Relaxed structures: TiCuAl6

In TiCuAl6, every Cu atom was replaced by Ru, Rh or Ag. Each began in the structure of TiCuAl6, and the atoms and the lattice relaxed within its symmetry.

TiCuAl6 (P4/mmm), relaxed in rMS-RPBEl (VASP):
{"group": "P4/mmm", "cell": {"a": 3.932, "c": 8.035}, "sites": [["Al", "1c", 0.5, 0.5, 0], ["Al", "1d", 0.5, 0.5, 0.5], ["Al", "4i", 0, 0.5, 0.2558], ["Cu", "1b", 0, 0, 0.5], ["Ti", "1a", 0, 0, 0]]}

TiCuAl6 (P4/mmm), relaxed in HSE06 (our DFT code):
{"group": "P4/mmm", "cell": {"a": 3.916, "c": 8.013}, "sites": [["Al", "1c", 0.5, 0.5, 0], ["Al", "1d", 0.5, 0.5, 0.5], ["Al", "4i", 0, 0.5, 0.2536], ["Cu", "1b", 0, 0, 0.5], ["Ti", "1a", 0, 0, 0]]}

TiCuAl6 (P4/mmm), relaxed in HISS (our DFT code):
{"group": "P4/mmm", "cell": {"a": 3.907, "c": 7.979}, "sites": [["Al", "1c", 0.5, 0.5, 0], ["Al", "1d", 0.5, 0.5, 0.5], ["Al", "4i", 0, 0.5, 0.2533], ["Cu", "1b", 0, 0, 0.5], ["Ti", "1a", 0, 0, 0]]}

TiRuAl6 (P4/mmm), unstable to distortion according to a learned potential, relaxed in PBEsol (our DFT code):
{"group": "P4/mmm", "cell": {"a": 3.947, "c": 7.588}, "sites": [["Al", "1c", 0.5, 0.5, 0], ["Al", "1d", 0.5, 0.5, 0.5], ["Al", "4i", 0, 0.5, 0.2641], ["Ru", "1b", 0, 0, 0.5], ["Ti", "1a", 0, 0, 0]]}

TiRuAl6 (P4/mmm), unstable to distortion according to a learned potential, relaxed in rMS-RPBEl (VASP):
{"group": "P4/mmm", "cell": {"a": 3.985, "c": 7.638}, "sites": [["Al", "1c", 0.5, 0.5, 0], ["Al", "1d", 0.5, 0.5, 0.5], ["Al", "4i", 0, 0.5, 0.2651], ["Ru", "1b", 0, 0, 0.5], ["Ti", "1a", 0, 0, 0]]}

TiRuAl6 (P4/mmm), unstable to distortion according to a learned potential, relaxed in HSE06 (our DFT code):
{"group": "P4/mmm", "cell": {"a": 3.957, "c": 7.57}, "sites": [["Al", "1c", 0.5, 0.5, 0], ["Al", "1d", 0.5, 0.5, 0.5], ["Al", "4i", 0, 0.5, 0.2659], ["Ru", "1b", 0, 0, 0.5], ["Ti", "1a", 0, 0, 0]]}

TiRuAl6 (P4/mmm), unstable to distortion according to a learned potential, relaxed in HISS (our DFT code):
{"group": "P4/mmm", "cell": {"a": 3.943, "c": 7.547}, "sites": [["Al", "1c", 0.5, 0.5, 0], ["Al", "1d", 0.5, 0.5, 0.5], ["Al", "4i", 0, 0.5, 0.266], ["Ru", "1b", 0, 0, 0.5], ["Ti", "1a", 0, 0, 0]]}

TiRhAl6 (P4/mmm), relaxed in PBEsol (our DFT code):
{"group": "P4/mmm", "cell": {"a": 3.885, "c": 7.874}, "sites": [["Al", "1c", 0.5, 0.5, 0], ["Al", "1d", 0.5, 0.5, 0.5], ["Al", "4i", 0, 0.5, 0.2604], ["Rh", "1b", 0, 0, 0.5], ["Ti", "1a", 0, 0, 0]]}

TiRhAl6 (P4/mmm), relaxed in rMS-RPBEl (VASP):
{"group": "P4/mmm", "cell": {"a": 3.923, "c": 7.923}, "sites": [["Al", "1c", 0.5, 0.5, 0], ["Al", "1d", 0.5, 0.5, 0.5], ["Al", "4i", 0, 0.5, 0.2612], ["Rh", "1b", 0, 0, 0.5], ["Ti", "1a", 0, 0, 0]]}

TiRhAl6 (P4/mmm), relaxed in HSE06 (our DFT code):
{"group": "P4/mmm", "cell": {"a": 3.893, "c": 7.878}, "sites": [["Al", "1c", 0.5, 0.5, 0], ["Al", "1d", 0.5, 0.5, 0.5], ["Al", "4i", 0, 0.5, 0.2614], ["Rh", "1b", 0, 0, 0.5], ["Ti", "1a", 0, 0, 0]]}

TiRhAl6 (P4/mmm), relaxed in HISS (our DFT code):
{"group": "P4/mmm", "cell": {"a": 3.884, "c": 7.839}, "sites": [["Al", "1c", 0.5, 0.5, 0], ["Al", "1d", 0.5, 0.5, 0.5], ["Al", "4i", 0, 0.5, 0.2614], ["Rh", "1b", 0, 0, 0.5], ["Ti", "1a", 0, 0, 0]]}

TiAgAl6 (P4/mmm), unstable to distortion according to a learned potential, relaxed in PBEsol (our DFT code):
{"group": "P4/mmm", "cell": {"a": 3.956, "c": 8.146}, "sites": [["Ag", "1b", 0, 0, 0.5], ["Al", "1c", 0.5, 0.5, 0], ["Al", "1d", 0.5, 0.5, 0.5], ["Al", "4i", 0, 0.5, 0.2459], ["Ti", "1a", 0, 0, 0]]}

TiAgAl6 (P4/mmm), unstable to distortion according to a learned potential, relaxed in rMS-RPBEl (VASP):
{"group": "P4/mmm", "cell": {"a": 3.991, "c": 8.206}, "sites": [["Ag", "1b", 0, 0, 0.5], ["Al", "1c", 0.5, 0.5, 0], ["Al", "1d", 0.5, 0.5, 0.5], ["Al", "4i", 0, 0.5, 0.2462], ["Ti", "1a", 0, 0, 0]]}

TiAgAl6 (P4/mmm), unstable to distortion according to a learned potential, relaxed in HSE06 (our DFT code):
{"group": "P4/mmm", "cell": {"a": 3.976, "c": 8.186}, "sites": [["Ag", "1b", 0, 0, 0.5], ["Al", "1c", 0.5, 0.5, 0], ["Al", "1d", 0.5, 0.5, 0.5], ["Al", "4i", 0, 0.5, 0.2442], ["Ti", "1a", 0, 0, 0]]}

TiAgAl6 (P4/mmm), unstable to distortion according to a learned potential, relaxed in HISS (our DFT code):
{"group": "P4/mmm", "cell": {"a": 3.967, "c": 8.156}, "sites": [["Ag", "1b", 0, 0, 0.5], ["Al", "1c", 0.5, 0.5, 0], ["Al", "1d", 0.5, 0.5, 0.5], ["Al", "4i", 0, 0.5, 0.2437], ["Ti", "1a", 0, 0, 0]]}

TiAgAl6 (P4/mmm), held on the lattice of TiCuAl6, relaxed in r2SCAN (our DFT code):
{"group": "P4/mmm", "cell": {"a": 3.9, "c": 7.962}, "sites": [["Ag", "1b", 0, 0, 0.5], ["Al", "1c", 0.5, 0.5, 0], ["Al", "1d", 0.5, 0.5, 0.5], ["Al", "4i", 0, 0.5, 0.2466], ["Ti", "1a", 0, 0, 0]]}

TiAgAl6 (P4/mmm), held on the lattice of TiCuAl6, relaxed in PBEsol (our DFT code):
{"group": "P4/mmm", "cell": {"a": 3.894, "c": 7.977}, "sites": [["Ag", "1b", 0, 0, 0.5], ["Al", "1c", 0.5, 0.5, 0], ["Al", "1d", 0.5, 0.5, 0.5], ["Al", "4i", 0, 0.5, 0.2465], ["Ti", "1a", 0, 0, 0]]}

TiAgAl6 (P4/mmm), held on the lattice of TiCuAl6, relaxed in rMS-RPBEl (VASP):
{"group": "P4/mmm", "cell": {"a": 3.931, "c": 8.037}, "sites": [["Ag", "1b", 0, 0, 0.5], ["Al", "1c", 0.5, 0.5, 0], ["Al", "1d", 0.5, 0.5, 0.5], ["Al", "4i", 0, 0.5, 0.2469], ["Ti", "1a", 0, 0, 0]]}

TiAgAl6 (P4/mmm), held on the lattice of TiCuAl6, relaxed in HSE06 (our DFT code):
{"group": "P4/mmm", "cell": {"a": 3.916, "c": 8.014}, "sites": [["Ag", "1b", 0, 0, 0.5], ["Al", "1c", 0.5, 0.5, 0], ["Al", "1d", 0.5, 0.5, 0.5], ["Al", "4i", 0, 0.5, 0.2454], ["Ti", "1a", 0, 0, 0]]}

TiAgAl6 (P4/mmm), held on the lattice of TiCuAl6, relaxed in HISS (our DFT code):
{"group": "P4/mmm", "cell": {"a": 3.907, "c": 7.979}, "sites": [["Ag", "1b", 0, 0, 0.5], ["Al", "1c", 0.5, 0.5, 0], ["Al", "1d", 0.5, 0.5, 0.5], ["Al", "4i", 0, 0.5, 0.2451], ["Ti", "1a", 0, 0, 0]]}
